Relaxed structures: Na2Pb2S3

In Na2Pb2S3, every Na atom was replaced by Li, K or Ag. Each began in the structure of Na2Pb2S3, and the atoms and the lattice relaxed within its symmetry.

Na2Pb2S3 (C2/m), relaxed in r2SCAN+rVV10 (our DFT code):
{"group": "C2/m", "cell": {"a": 13.919, "b": 4.281, "c": 7.016, "beta": 110.3}, "sites": [["Na", "4i", 0.1637, 0, 0.3423], ["Pb", "4i", 0.1147, 0.5, 0.8755], ["S", "2a", 0, 0, 0], ["S", "4i", 0.2382, 0, 0.7598]]}

Na2Pb2S3 (C2/m), relaxed in LC-ωPBE (our DFT code):
{"group": "C2/m", "cell": {"a": 13.953, "b": 4.279, "c": 7.036, "beta": 110.28}, "sites": [["Na", "4i", 0.1639, 0, 0.3427], ["Pb", "4i", 0.116, 0.5, 0.8825], ["S", "2a", 0, 0, 0], ["S", "4i", 0.2401, 0, 0.7637]]}

Li2Pb2S3 (C2/m), relaxed in r2SCAN+rVV10 (our DFT code):
{"group": "C2/m", "cell": {"a": 12.877, "b": 4.149, "c": 6.601, "beta": 117.63}, "sites": [["Li", "4i", 0.1967, 0, 0.0649], ["Pb", "4i", 0.0889, 0.5, 0.3483], ["S", "2a", 0, 0, 0], ["S", "4i", 0.2186, 0, 0.7153]]}

Li2Pb2S3 (C2/m), relaxed in LC-ωPBE (our DFT code):
{"group": "C2/m", "cell": {"a": 13.111, "b": 4.139, "c": 6.586, "beta": 117.91}, "sites": [["Li", "4i", 0.1932, 0, 0.0584], ["Pb", "4i", 0.093, 0.5, 0.3467], ["S", "2a", 0, 0, 0], ["S", "4i", 0.2244, 0, 0.7188]]}

K2Pb2S3 (C2/m), relaxed in PBEsol (our DFT code):
{"group": "C2/m", "cell": {"a": 14.043, "b": 4.318, "c": 7.615, "beta": 103.07}, "sites": [["K", "4i", 0.1385, 0, 0.3653], ["Pb", "4i", 0.1282, 0.5, 0.912], ["S", "2a", 0, 0, 0], ["S", "4i", 0.2432, 0, 0.7732]]}

K2Pb2S3 (C2/m), relaxed in r2SCAN+rVV10 (our DFT code):
{"group": "C2/m", "cell": {"a": 14.053, "b": 4.342, "c": 7.155, "beta": 99.74}, "sites": [["K", "4i", 0.1282, 0, 0.3874], ["Pb", "4i", 0.1275, 0.5, 0.8931], ["S", "2a", 0, 0, 0], ["S", "4i", 0.2415, 0.5, 0.2212]]}

K2Pb2S3 (C2/m), relaxed in LC-ωPBE (our DFT code):
{"group": "C2/m", "cell": {"a": 14.125, "b": 4.348, "c": 7.594, "beta": 103.98}, "sites": [["K", "4i", 0.1391, 0, 0.3689], ["Pb", "4i", 0.1259, 0.5, 0.9084], ["S", "2a", 0, 0, 0], ["S", "4i", 0.2489, 0, 0.7833]]}

K2Pb2S3 (C2/m), relaxed in LDA (SIESTA):
{"group": "C2/m", "cell": {"a": 13.941, "b": 4.269, "c": 7.437, "beta": 102.79}, "sites": [["K", "4i", 0.138, 0, 0.3664], ["Pb", "4i", 0.1268, 0.5, 0.9035], ["S", "2a", 0, 0, 0], ["S", "4i", 0.2446, 0, 0.7705]]}

Ag2Pb2S3 (C2/m), unstable to distortion according to a learned potential, relaxed in PBEsol (our DFT code):
{"group": "C2/m", "cell": {"a": 13.233, "b": 4.25, "c": 6.74, "beta": 119.23}, "sites": [["Ag", "4i", 0.2024, 0, 0.0572], ["Pb", "4i", 0.0879, 0.5, 0.3456], ["S", "2a", 0, 0, 0], ["S", "4i", 0.2141, 0, 0.6842]]}

Ag2Pb2S3 (C2/m), unstable to distortion according to a learned potential, relaxed in r2SCAN (our DFT code):
{"group": "C2/m", "cell": {"a": 13.608, "b": 4.288, "c": 6.892, "beta": 119.81}, "sites": [["Ag", "4i", 0.1968, 0, 0.0411], ["Pb", "4i", 0.0922, 0.5, 0.3452], ["S", "2a", 0, 0, 0], ["S", "4i", 0.2158, 0, 0.6843]]}

Ag2Pb2S3 (C2/m), unstable to distortion according to a learned potential, relaxed in LC-ωPBE (our DFT code):
{"group": "C2/m", "cell": {"a": 13.712, "b": 4.266, "c": 6.79, "beta": 119.36}, "sites": [["Ag", "4i", 0.1962, 0, 0.0482], ["Pb", "4i", 0.096, 0.5, 0.3432], ["S", "2a", 0, 0, 0], ["S", "4i", 0.2191, 0, 0.6889]]}

Ag2Pb2S3 (C2/m), held on the lattice of Na2Pb2S3, relaxed in HSE06 (our DFT code):
{"group": "C2/m", "cell": {"a": 14.063, "b": 4.304, "c": 7.13, "beta": 110.26}, "sites": [["Ag", "4i", 0.1849, 0, 0.3372], ["Pb", "4i", 0.1159, 0.5, 0.8923], ["S", "2a", 0, 0, 0], ["S", "4i", 0.2318, 0, 0.7474]]}

Ag2Pb2S3 (C2/m), held on the lattice of Na2Pb2S3, relaxed in PBEsol (our DFT code):
{"group": "C2/m", "cell": {"a": 13.897, "b": 4.256, "c": 7.091, "beta": 109.44}, "sites": [["Ag", "4i", 0.1778, 0, 0.3069], ["Pb", "4i", 0.1219, 0.5, 0.8993], ["S", "2a", 0, 0, 0], ["S", "4i", 0.2288, 0, 0.728]]}

Ag2Pb2S3 (C2/m), held on the lattice of Na2Pb2S3, relaxed in r2SCAN (our DFT code):
{"group": "C2/m", "cell": {"a": 14.036, "b": 4.306, "c": 7.093, "beta": 110.22}, "sites": [["Ag", "4i", 0.1866, 0, 0.3429], ["Pb", "4i", 0.114, 0.5, 0.8859], ["S", "2a", 0, 0, 0], ["S", "4i", 0.2336, 0, 0.7499]]}

Ag2Pb2S3 (C2/m), held on the lattice of Na2Pb2S3, relaxed in r2SCAN+rVV10 (our DFT code):
{"group": "C2/m", "cell": {"a": 13.919, "b": 4.282, "c": 7.016, "beta": 110.29}, "sites": [["Ag", "4i", 0.1771, 0, 0.3368], ["Pb", "4i", 0.1149, 0.5, 0.8796], ["S", "2a", 0, 0, 0], ["S", "4i", 0.233, 0, 0.7461]]}

Ag2Pb2S3 (C2/m), held on the lattice of Na2Pb2S3, relaxed in LC-ωPBE (our DFT code):
{"group": "C2/m", "cell": {"a": 13.954, "b": 4.28, "c": 7.035, "beta": 110.29}, "sites": [["Ag", "4i", 0.1871, 0, 0.3399], ["Pb", "4i", 0.1133, 0.5, 0.8873], ["S", "2a", 0, 0, 0], ["S", "4i", 0.2362, 0, 0.7551]]}

Ag2Pb2S3 (C2/m), held on the lattice of Na2Pb2S3, relaxed in LDA (SIESTA):
{"group": "C2/m", "cell": {"a": 13.801, "b": 4.216, "c": 6.976, "beta": 109.85}, "sites": [["Ag", "4i", 0.1755, 0, 0.3128], ["Pb", "4i", 0.1209, 0.5, 0.8922], ["S", "2a", 0, 0, 0], ["S", "4i", 0.2256, 0, 0.7218]]}
